Relaxed structures: ZrPt6Zn5

Films of ZrPt6Zn5 with (010) faces were cut to different thicknesses. Each has the bulk's composition, and bare surfaces. Indices refer to the conventional cell of the ordered crystal (Cmmm). On the tetragonal axes of the simpler crystal in which Zn and Zr aren't told apart, (010) is of the type {110}. The in-plane lattice was held at the bulk's, and all atoms relaxed.

ZrPt6Zn5 (Cmmm), relaxed in PBEsol:
{"group": "Cmmm", "cell": {"a": 4.045, "b": 12.029, "c": 7.22}, "sites": [["Pt", "4l", 0, 0.5, 0.2566], ["Pt", "8n", 0, 0.1689, 0.2566], ["Zn", "2d", 0, 0, 0.5], ["Zn", "4i", 0, 0.3275, 0], ["Zn", "4j", 0, 0.3368, 0.5], ["Zr", "2a", 0, 0, 0]]}

The (010) surface of ZrPt6Zn5 (Cmmm), 6.0 Å film, relaxed in r2SCAN:
12
Lattice="7.226 0 0 0 4.076 0 0 0 17.1511" pbc="T T F"
Zn 0 0 6.371
Zn 3.613 0 6.382
Pt 1.914 2.038 6.633
Pt 5.312 2.038 6.633
Pt 1.805 0 8.576
Pt 5.421 0 8.576
Zr 0 2.038 8.576
Zn 3.613 2.038 8.576
Pt 1.914 2.038 10.518
Pt 5.312 2.038 10.518
Zn 0 0 10.78
Zn 3.613 0 10.77

The (010) surface of ZrPt6Zn5 (Cmmm), 6.0 Å film, relaxed in PBEsol:
12
Lattice="7.2197 0 0 0 4.045 0 0 0 17.1511" pbc="T T F"
Zn 0 0 6.393
Zn 3.61 0 6.411
Pt 1.901 2.023 6.646
Pt 5.319 2.023 6.646
Pt 1.809 0 8.576
Pt 5.41 0 8.576
Zr 0 2.023 8.576
Zn 3.61 2.023 8.576
Pt 1.901 2.023 10.505
Pt 5.319 2.023 10.505
Zn 3.61 0 10.74
Zn 0 0 10.758

The (010) surface of ZrPt6Zn5 (Cmmm), 12.0 Å film, relaxed in r2SCAN:
24
Lattice="7.226 0 0 0 4.076 0 0 0 23.1657" pbc="T T F"
Zn 0 0 6.328
Zn 3.613 0 6.428
Pt 1.87 2.038 6.596
Pt 5.356 2.038 6.596
Zr 0 2.038 8.498
Zn 3.613 2.038 8.534
Pt 1.851 0 8.58
Pt 5.375 0 8.58
Zn 3.613 0 10.541
Pt 1.87 2.038 10.596
Pt 5.356 2.038 10.596
Zn 0 0 10.664
Zn 0 2.038 12.502
Pt 1.87 0 12.57
Pt 5.356 0 12.57
Zn 3.613 2.038 12.624
Zn 3.613 0 14.632
Pt 1.851 2.038 14.586
Pt 5.375 2.038 14.586
Zr 0 0 14.668
Pt 1.87 0 16.569
Pt 5.356 0 16.569
Zn 3.613 2.038 16.738
Zn 0 2.038 16.837

The (010) surface of ZrPt6Zn5 (Cmmm), 12.0 Å film, relaxed in PBEsol:
24
Lattice="7.2197 0 0 0 4.045 0 0 0 23.1657" pbc="T T F"
Zn 0 0 6.378
Zn 3.61 0 6.458
Pt 1.871 2.023 6.635
Pt 5.349 2.023 6.635
Zr 0 2.023 8.521
Pt 1.849 0 8.599
Pt 5.37 0 8.599
Zn 3.61 2.023 8.565
Zn 3.61 0 10.551
Pt 1.862 2.023 10.604
Pt 5.358 2.023 10.604
Zn 0 0 10.659
Zn 0 2.023 12.507
Pt 1.862 0 12.562
Pt 5.358 0 12.562
Zn 3.61 2.023 12.615
Zr 0 0 14.645
Zn 3.61 0 14.601
Pt 1.849 2.023 14.567
Pt 5.37 2.023 14.567
Pt 1.871 0 16.531
Pt 5.349 0 16.531
Zn 3.61 2.023 16.707
Zn 0 2.023 16.788

The (010) surface of ZrPt6Zn5 (Cmmm), 18.0 Å film, relaxed in r2SCAN:
36
Lattice="7.226 0 0 0 4.076 0 0 0 29.1803" pbc="T T F"
Zn 0 0 6.296
Zn 3.613 0 6.432
Pt 1.856 2.038 6.571
Pt 5.37 2.038 6.571
Zr 0 2.038 8.472
Zn 3.613 2.038 8.504
Pt 1.855 0 8.566
Pt 5.371 0 8.566
Zn 3.613 0 10.523
Zn 0 0 10.624
Pt 1.87 2.038 10.578
Pt 5.356 2.038 10.578
Pt 1.858 0 12.547
Pt 5.368 0 12.547
Zn 0 2.038 12.475
Zn 3.613 2.038 12.614
Zr 0 0 14.59
Zn 3.613 0 14.59
Pt 1.856 2.038 14.59
Pt 5.37 2.038 14.59
Pt 1.858 0 16.633
Pt 5.368 0 16.633
Zn 3.613 2.038 16.566
Zn 0 2.038 16.705
Zn 0 0 18.556
Pt 1.87 2.038 18.602
Pt 5.356 2.038 18.602
Zn 3.613 0 18.657
Pt 1.855 0 20.615
Pt 5.371 0 20.615
Zr 0 2.038 20.708
Zn 3.613 2.038 20.677
Pt 1.856 2.038 22.61
Pt 5.37 2.038 22.61
Zn 3.613 0 22.748
Zn 0 0 22.885

The (010) surface of ZrPt6Zn5 (Cmmm), 18.0 Å film, relaxed in PBEsol:
36
Lattice="7.2197 0 0 0 4.045 0 0 0 29.1803" pbc="T T F"
Zn 0 0 6.375
Zn 3.61 0 6.479
Pt 1.865 2.023 6.635
Pt 5.355 2.023 6.635
Zr 0 2.023 8.519
Pt 1.85 0 8.607
Pt 5.369 0 8.607
Zn 3.61 2.023 8.564
Zn 0 0 10.644
Zn 3.61 0 10.556
Pt 1.861 2.023 10.61
Pt 5.358 2.023 10.61
Zn 0 2.023 12.501
Pt 1.85 0 12.563
Pt 5.369 0 12.563
Zn 3.61 2.023 12.627
Zr 0 0 14.59
Zn 3.61 0 14.59
Pt 1.851 2.023 14.59
Pt 5.369 2.023 14.59
Pt 1.85 0 16.617
Pt 5.369 0 16.617
Zn 3.61 2.023 16.553
Zn 0 2.023 16.679
Zn 0 0 18.536
Zn 3.61 0 18.624
Pt 1.861 2.023 18.571
Pt 5.358 2.023 18.571
Pt 1.85 0 20.573
Pt 5.369 0 20.573
Zn 3.61 2.023 20.616
Zr 0 2.023 20.661
Pt 1.865 2.023 22.545
Pt 5.355 2.023 22.545
Zn 3.61 0 22.701
Zn 0 0 22.805
